HfAlN (P4/nmm)

This crystal was built from HfCrN (P4/nmm) by replacing Cr by Al.

How was it computed?
We optimised the atoms and lattice with plane-wave r2SCAN in our DFT code, keeping the symmetry. For comparison we relaxed it with the hybrid HSE06 (our DFT code), PBEsol (our DFT code) and the machine-learned potential PET-OMat-S.

Computing times, on virtual CPUs of a shared AMD EPYC server
Method | k-points | One run
r2SCAN (our DFT code) | 11×11×5 | 32 s on 1 CPU
PBEsol (our DFT code) | 11×11×5 | 24 s on 1 CPU
r2SCAN+rVV10 (our DFT code) | 11×11×5 | 24 s on 1 CPU
HSE06 (our DFT code) | 9×9×4 | 59 s on 2 CPUs
PET-OMat-S | n/a | under 1 s on 1 CPU
One run is the wall time to compute the 6-atom cell from scratch, at fixed geometry with those k-points, plus any analysis of its bands, orbitals and charges, which differs between methods.

HSE06 tends to make a metal's bands too wide and its moments too large, so a GGA is often nearer to measurement. The density of states is a broadened average over interpolated bands, and can be 20% or more from the value at the Fermi level itself.

Where are the atoms?
The crystal is tetragonal (P4/nmm). Its primitive cell in POSCAR format:
HfAlN
1.0
0 2.232 -2.232
0 2.232 2.232
7.9853 0 0
N Al Hf
2 2 2
Direct
0.5 0 0.3776
0 0.5 0.6224
0.5 0 0.103
0 0.5 0.897
0.5 0 0.6563
0 0.5 0.3437

What is known of its stability?
At 0 K, PBEsol finds no imaginary vibration at the zone centre, though PET-OMat-S finds it unstable, with imaginary vibration in a supercell of 24 atoms (down to 47i cm⁻¹).

What does the calculation predict?
Property | r2SCAN | HSE06 | PBEsol | PET-OMat-S
Formation energy (eV/atom) | −1.091 | −1.008 | −1.077 | −1.032
Volume per atom (Å³) | 13.26 | 13.45 | 13.29 | 13.09
Bulk modulus (GPa) | 149 | 137 | 139 | 170
Density of states at E_F (states/eV per atom) | 0.29 | 0.24 | 0.31 | n/a
Shear modulus (GPa) | 96 | 99 | 92 | 88
Debye temperature from elasticity (K) | 450 | 459 | 441 | 433
Highest phonon at Γ (cm⁻¹) | n/a | 538 | 529 | 465

It has no band gap in r2SCAN. It has none in HSE06 either. RPA@r2SCAN in the program VASP has no result, as it didn't converge within the allowed steps.